Relaxed structures: HfTiNi2

Films of HfTiNi2 with (11-20) faces were cut to different thicknesses. Each has the bulk's composition, and bare surfaces. Indices refer to the conventional cell of the ordered crystal (R-3m). The in-plane lattice was held at the bulk's, and all atoms relaxed.

HfTiNi2 (R-3m), relaxed in PBEsol:
{"group": "R-3m", "cell": {"a": 4.144, "c": 11.882}, "sites": [["Hf", "3a", 0, 0, 0], ["Ni", "6c", 0, 0, 0.2185], ["Ti", "3b", 0, 0, 0.5]]}

HfTiNi2 (R-3m), relaxed in r2SCAN+rVV10:
{"group": "R-3m", "cell": {"a": 4.152, "c": 11.923}, "sites": [["Hf", "3a", 0, 0, 0], ["Ni", "6c", 0, 0, 0.2181], ["Ti", "3b", 0, 0, 0.5]]}

The (11-20) surface of HfTiNi2 (R-3m), 4.1 Å film, relaxed in r2SCAN:
8
Lattice="6.2519 -0.0163 0 -0.6982 4.6126 0 0 0 15.0722" pbc="T T F"
Hf 2.777 2.298 6.342
Ti -0.349 2.306 6.693
Ni 1.427 0.018 6.762
Ni 4.127 4.579 6.762
Ni 1.35 2.281 8.31
Ni 4.203 2.316 8.31
Ti 3.126 -0.008 8.38
Hf 0 0 8.73

The (11-20) surface of HfTiNi2 (R-3m), 4.1 Å film, relaxed in PBEsol:
8
Lattice="6.2119 -0.0001 0 -0.682 4.5768 0 0 0 15.0722" pbc="T T F"
Hf 2.765 2.288 6.33
Ti -0.341 2.288 6.713
Ni 1.395 0.032 6.752
Ni 4.134 4.545 6.752
Ni 1.37 2.257 8.32
Ni 4.16 2.32 8.32
Ti 3.106 0 8.359
Hf 0 0 8.742

The (11-20) surface of HfTiNi2 (R-3m), 4.1 Å film, relaxed in r2SCAN+rVV10:
8
Lattice="6.2272 -0.0053 0 -0.6875 4.5901 0 0 0 15.0722" pbc="T T F"
Hf 2.77 2.292 6.34
Ti -0.344 2.295 6.675
Ni 1.43 0.016 6.766
Ni 4.11 4.569 6.766
Ni 1.34 2.277 8.307
Ni 4.2 2.308 8.307
Ti 3.114 -0.003 8.398
Hf 0 0 8.732

The (11-20) surface of HfTiNi2 (R-3m), 6.2 Å film, relaxed in r2SCAN:
12
Lattice="6.2519 -0.0163 0 -0.6982 4.6126 0 0 0 17.1444" pbc="T T F"
Ti -0.349 2.306 6.46
Ni 4.513 0.198 6.643
Ni 1.041 4.398 6.643
Hf 2.777 2.298 6.693
Hf 0 0 8.572
Ti 3.126 -0.008 8.572
Ni 4.645 2.061 8.572
Ni 0.908 2.535 8.572
Ni 4.513 0.198 10.501
Hf 2.777 2.298 10.451
Ni 1.041 4.398 10.501
Ti -0.349 2.306 10.685

The (11-20) surface of HfTiNi2 (R-3m), 6.2 Å film, relaxed in PBEsol:
12
Lattice="6.2119 -0.0001 0 -0.682 4.5768 0 0 0 17.1444" pbc="T T F"
Ti -0.341 2.288 6.463
Ni 4.511 0.182 6.649
Ni 1.019 4.395 6.649
Hf 2.765 2.288 6.695
Hf 0 0 8.572
Ti 3.106 0 8.572
Ni 4.615 2.068 8.572
Ni 0.915 2.509 8.572
Hf 2.765 2.288 10.45
Ni 4.511 0.182 10.495
Ni 1.019 4.395 10.495
Ti -0.341 2.288 10.682

The (11-20) surface of HfTiNi2 (R-3m), 6.2 Å film, relaxed in r2SCAN+rVV10:
12
Lattice="6.2272 -0.0053 0 -0.6875 4.5901 0 0 0 17.1444" pbc="T T F"
Ti -0.344 2.295 6.454
Ni 4.508 0.195 6.646
Ni 1.032 4.39 6.646
Hf 2.77 2.292 6.686
Hf 0 0 8.572
Ti 3.114 -0.003 8.572
Ni 4.626 2.066 8.572
Ni 0.914 2.519 8.572
Ni 4.508 0.195 10.499
Hf 2.77 2.292 10.458
Ni 1.032 4.39 10.499
Ti -0.344 2.295 10.69

The (11-20) surface of HfTiNi2 (R-3m), 8.3 Å film, relaxed in r2SCAN:
16
Lattice="6.2519 -0.0163 0 -0.6982 4.6126 0 0 0 19.2166" pbc="T T F"
Ti -0.349 2.306 6.486
Hf 2.777 2.298 6.626
Ni 1.358 0.112 6.718
Ni 4.195 4.485 6.718
Ti 3.126 -0.008 8.442
Ni 4.635 2.007 8.46
Ni 0.919 2.59 8.46
Hf 0 0 8.831
Hf 2.777 2.298 10.385
Ni 4.394 0.275 10.757
Ti -0.349 2.306 10.775
Ni 1.16 4.321 10.757
Ni 1.418 2.186 12.498
Ni 4.135 2.41 12.498
Hf 0 0 12.591
Ti 3.126 -0.008 12.731

The (11-20) surface of HfTiNi2 (R-3m), 8.3 Å film, relaxed in PBEsol:
16
Lattice="6.2119 -0.0001 0 -0.682 4.5768 0 0 0 19.2166" pbc="T T F"
Ti -0.341 2.288 6.491
Hf 2.765 2.288 6.628
Ni 1.349 0.105 6.724
Ni 4.181 4.471 6.724
Ti 3.106 0 8.447
Ni 4.607 2.016 8.462
Ni 0.923 2.561 8.462
Hf 0 0 8.838
Hf 2.765 2.288 10.378
Ni 4.37 0.272 10.755
Ti -0.341 2.288 10.77
Ni 1.16 4.304 10.755
Ni 1.416 2.183 12.493
Ni 4.114 2.393 12.493
Hf 0 0 12.589
Ti 3.106 0 12.726

The (11-20) surface of HfTiNi2 (R-3m), 8.3 Å film, relaxed in r2SCAN+rVV10:
16
Lattice="6.2272 -0.0053 0 -0.6875 4.5901 0 0 0 19.2166" pbc="T T F"
Ti -0.344 2.295 6.48
Hf 2.77 2.292 6.619
Ni 1.359 0.107 6.722
Ni 4.181 4.478 6.722
Ti 3.114 -0.003 8.45
Ni 4.617 2.015 8.458
Ni 0.922 2.57 8.458
Hf 0 0 8.833
Hf 2.77 2.292 10.383
Ni 4.38 0.272 10.759
Ti -0.344 2.295 10.767
Ni 1.16 4.312 10.759
Ni 1.411 2.186 12.494
Ni 4.129 2.399 12.494
Hf 0 0 12.598
Ti 3.114 -0.003 12.736
